Relaxed structures: WP

In WP at 10 GPa, every P atom was replaced by C, N or Sb. Each began in the structure of WP, and the atoms and the lattice relaxed at 10 GPa within its symmetry.

WC (P-6m2), at 10 GPa, relaxed in PBE (Quantum ESPRESSO):
{"group": "P-6m2", "cell": {"a": 2.896, "c": 2.829}, "sites": [["C", "1b", 0, 0, 0.5], ["W", "1e", "2/3", "1/3", 0]]}

WN (P-6m2), at 10 GPa, relaxed in PBE (Quantum ESPRESSO):
{"group": "P-6m2", "cell": {"a": 2.84, "c": 2.888}, "sites": [["N", "1b", 0, 0, 0.5], ["W", "1e", "2/3", "1/3", 0]]}

WSb (P-6m2), at 10 GPa, relaxed in PBE (Quantum ESPRESSO):
{"group": "P-6m2", "cell": {"a": 3.218, "c": 4.067}, "sites": [["Sb", "1b", 0, 0, 0.5], ["W", "1e", "2/3", "1/3", 0]]}
